Relaxed structures: Hf2Zr2C3N

Biaxial strain was applied to Hf2Zr2C3N in the (0001) plane. Positive strain is tensile. Indices refer to the conventional cell of the ordered crystal (R-3m). The atoms and the rest of the lattice relaxed, so that the only stress is the imposed one.

Hf2Zr2C3N (R-3m), -2.4% biaxial strain in the (0001) plane, relaxed in PBEsol (VASP):
{"group": "R-3m", "cell": {"a": 3.186, "c": 32.331}, "sites": [["C", "3b", 0, 0, 0.5], ["C", "6c", 0, 0, 0.2502], ["Hf", "6c", 0, 0, 0.1256], ["N", "3a", 0, 0, 0], ["Zr", "6c", 0, 0, 0.376]]}

Hf2Zr2C3N (R-3m), -1.2% biaxial strain in the (0001) plane, relaxed in PBEsol (VASP):
{"group": "R-3m", "cell": {"a": 3.225, "c": 32.109}, "sites": [["C", "3b", 0, 0, 0.5], ["C", "6c", 0, 0, 0.2503], ["Hf", "6c", 0, 0, 0.1257], ["N", "3a", 0, 0, 0], ["Zr", "6c", 0, 0, 0.376]]}

Hf2Zr2C3N (R-3m), +1.2% biaxial strain in the (0001) plane, relaxed in PBEsol (VASP):
{"group": "R-3m", "cell": {"a": 3.304, "c": 31.682}, "sites": [["C", "3b", 0, 0, 0.5], ["C", "6c", 0, 0, 0.2505], ["Hf", "6c", 0, 0, 0.1257], ["N", "3a", 0, 0, 0], ["Zr", "6c", 0, 0, 0.3761]]}

Hf2Zr2C3N (R-3m), +2.4% biaxial strain in the (0001) plane, relaxed in PBEsol (VASP):
{"group": "R-3m", "cell": {"a": 3.343, "c": 31.478}, "sites": [["C", "3b", 0, 0, 0.5], ["C", "6c", 0, 0, 0.2506], ["Hf", "6c", 0, 0, 0.1257], ["N", "3a", 0, 0, 0], ["Zr", "6c", 0, 0, 0.3761]]}

Hf2Zr2C3N (R-3m), +2.4% biaxial strain in the (0001) plane, other dimensions held, relaxed in PBEsol (VASP):
{"group": "R-3m", "cell": {"a": 3.343, "c": 31.894}, "sites": [["C", "3b", 0, 0, 0.5], ["C", "6c", 0, 0, 0.2506], ["Hf", "6c", 0, 0, 0.1258], ["N", "3a", 0, 0, 0], ["Zr", "6c", 0, 0, 0.3762]]}
